Relaxed structures: Cu2ZnSnS4

In Cu2ZnSnS4, one Zn atom in 4 was replaced by Be or Rh. All runs used one cell of 32 atoms, in which the atoms and the lattice relaxed.

Be substituting for Zn in Cu2ZnSnS4 (I-42m), 1 in 4, relaxed in r2SCAN:
{"group": "I-4m2", "cell": {"a": 7.582, "c": 21.642}, "sites": [["Be", "2a", 0, 0, 0], ["Cu", "16j", 0.2439, 0.2468, 0.1232], ["S", "8i", 0, 0.2269, 0.0609], ["S", "8i", 0, 0.2419, 0.567], ["S", "8i", 0, 0.2553, 0.8156], ["S", "8i", 0, 0.2615, 0.3186], ["Sn", "4e", 0, 0, 0.2526], ["Sn", "4f", 0, 0.5, 0.5007], ["Zn", "2b", 0, 0, 0.5], ["Zn", "2c", 0, 0.5, 0.25], ["Zn", "2d", 0, 0.5, 0.75]]}

Be substituting for Zn in Cu2ZnSnS4 (I-42m), 1 in 4, relaxed in PBEsol:
{"group": "I-4m2", "cell": {"a": 7.543, "c": 21.418}, "sites": [["Be", "2a", 0, 0, 0], ["Cu", "16j", 0.2441, 0.2467, 0.1231], ["S", "8i", 0, 0.2246, 0.0618], ["S", "8i", 0, 0.2404, 0.568], ["S", "8i", 0, 0.2568, 0.8166], ["S", "8i", 0, 0.2635, 0.3197], ["Sn", "4e", 0, 0, 0.2528], ["Sn", "4f", 0, 0.5, 0.5006], ["Zn", "2b", 0, 0, 0.5], ["Zn", "2c", 0, 0.5, 0.25], ["Zn", "2d", 0, 0.5, 0.75]]}

Be substituting for Zn in Cu2ZnSnS4 (I-42m), 1 in 4, relaxed in r2SCAN+D3(BJ):
{"group": "I-4m2", "cell": {"a": 7.54, "c": 21.515}, "sites": [["Be", "2a", 0, 0, 0], ["Cu", "16j", 0.2437, 0.2468, 0.1232], ["S", "8i", 0, 0.2264, 0.0609], ["S", "8i", 0, 0.2416, 0.5672], ["S", "8i", 0, 0.2555, 0.8157], ["S", "8i", 0, 0.262, 0.3187], ["Sn", "4e", 0, 0, 0.2527], ["Sn", "4f", 0, 0.5, 0.5007], ["Zn", "2b", 0, 0, 0.5], ["Zn", "2c", 0, 0.5, 0.25], ["Zn", "2d", 0, 0.5, 0.75]]}

Rh substituting for Zn in Cu2ZnSnS4 (I-42m), 1 in 4, spin-polarized, relaxed in r2SCAN (doubtful: the run may have ended in a false, metastable or unconverged electronic or spin state):
{"group": "I-4m2", "cell": {"a": 7.726, "c": 21.244}, "sites": [["Cu", "16j", 0.2442, 0.2503, 0.1234], ["Rh", "2a", 0, 0, 0], ["S", "8i", 0, 0.2368, 0.0643], ["S", "8i", 0, 0.2437, 0.5666], ["S", "8i", 0, 0.2566, 0.8169], ["S", "8i", 0, 0.2595, 0.318], ["Sn", "4e", 0, 0, 0.2508], ["Sn", "4f", 0, 0.5, 0.0017], ["Zn", "2b", 0, 0, 0.5], ["Zn", "2c", 0, 0.5, 0.25], ["Zn", "2d", 0, 0.5, 0.75]]}

Rh substituting for Zn in Cu2ZnSnS4 (I-42m), 1 in 4, spin-polarized, relaxed in PBEsol:
{"group": "I-4m2", "cell": {"a": 7.684, "c": 21.024}, "sites": [["Cu", "16j", 0.2451, 0.2498, 0.1236], ["Rh", "2a", 0, 0, 0], ["S", "8i", 0, 0.233, 0.0652], ["S", "8i", 0, 0.2424, 0.5673], ["S", "8i", 0, 0.2585, 0.8179], ["S", "8i", 0, 0.2621, 0.3194], ["Sn", "4e", 0, 0, 0.2511], ["Sn", "4f", 0, 0.5, 0.0025], ["Zn", "2b", 0, 0, 0.5], ["Zn", "2c", 0, 0.5, 0.25], ["Zn", "2d", 0, 0.5, 0.75]]}

Rh substituting for Zn in Cu2ZnSnS4 (I-42m), 1 in 4, spin-polarized, relaxed in r2SCAN+D3(BJ) (doubtful: the run may have ended in a false, metastable or unconverged electronic or spin state):
{"group": "I-4m2", "cell": {"a": 7.685, "c": 21.105}, "sites": [["Cu", "16j", 0.2446, 0.2504, 0.1235], ["Rh", "2a", 0, 0, 0], ["S", "8i", 0, 0.2369, 0.0646], ["S", "8i", 0, 0.2433, 0.5667], ["S", "8i", 0, 0.2571, 0.817], ["S", "8i", 0, 0.2596, 0.318], ["Sn", "4e", 0, 0, 0.2507], ["Sn", "4f", 0, 0.5, 0.0017], ["Zn", "2b", 0, 0, 0.5], ["Zn", "2c", 0, 0.5, 0.25], ["Zn", "2d", 0, 0.5, 0.75]]}
